Crystal record: NbMoCo (P1)

NbMoCo was built from WMoCo (Imm2; itself made from W by substitution) by replacing W by Nb, then rearranging the Co and Mo atoms into a pattern of space group P1.

How was it computed?
The geometry is from PBEsol (our DFT code, 420 eV cutoff). Single-point runs followed with the hybrid HSE06 (our DFT code).

Computing times, on virtual CPUs of a shared AMD EPYC server
Method | k-points | One run
PBEsol (our DFT code) | 6×6×6 | 2.1 min on 2 CPUs
r2SCAN (VASP) | 6×6×6 | not given
HSE06 (our DFT code) | 6×6×6 | 8.6 min on 8 CPUs
One run is the wall time to compute the 12-atom cell from scratch, at fixed geometry with those k-points, plus any analysis of its bands, orbitals and charges, which differs between methods.

The cell's proportions changed by 43% as it relaxed. The properties listed below are for a state with no moment on Co. HSE06 tends to make a metal's bands too wide and its moments too large, so a GGA is often nearer to measurement. The density of states is a broadened average over interpolated bands, and can be 20% or more from the value at the Fermi level itself.

What does the calculation predict?
Property | PBEsol | HSE06
Formation energy (eV/atom) | 0.080 | n/a
Volume per atom (Å³) | 14.37 | n/a
Density of states within 0.4 eV of E_F (states/eV per atom) | 1.07 | 0.68

It has no band gap in PBEsol, and the states at the Fermi level are mainly Co d, Mo d and Nb d. It has none in HSE06 either. The machine-learned potential SevenNet-0 has no result, as it relaxes the crystal to another structure.

What is known of its stability?
In PBEsol another ordering, of space group Cm, lies 62 meV/atom lower.

Where are the atoms?
The crystal is triclinic (P1). Its primitive cell in POSCAR format:
NbMoCo
1.0
0.2278 5.6403 -0.1232
6.2226 0.2266 -0.095
-1.5061 -1.3296 -4.8706
Co Mo Nb
4 4 4
Direct
0.304 0.7898 0.2788
0.8299 0.3758 0.3519
0.0148 0.0587 0.0696
0.9834 0.4426 0.9488
0.3039 0.3735 0.3269
0.8656 0.7832 0.2693
0.5143 0.0207 0.0704
0.5099 0.4828 0.9966
0.2083 0.137 0.6388
0.1263 0.7101 0.7405
0.7105 0.1339 0.6396
0.629 0.6919 0.6686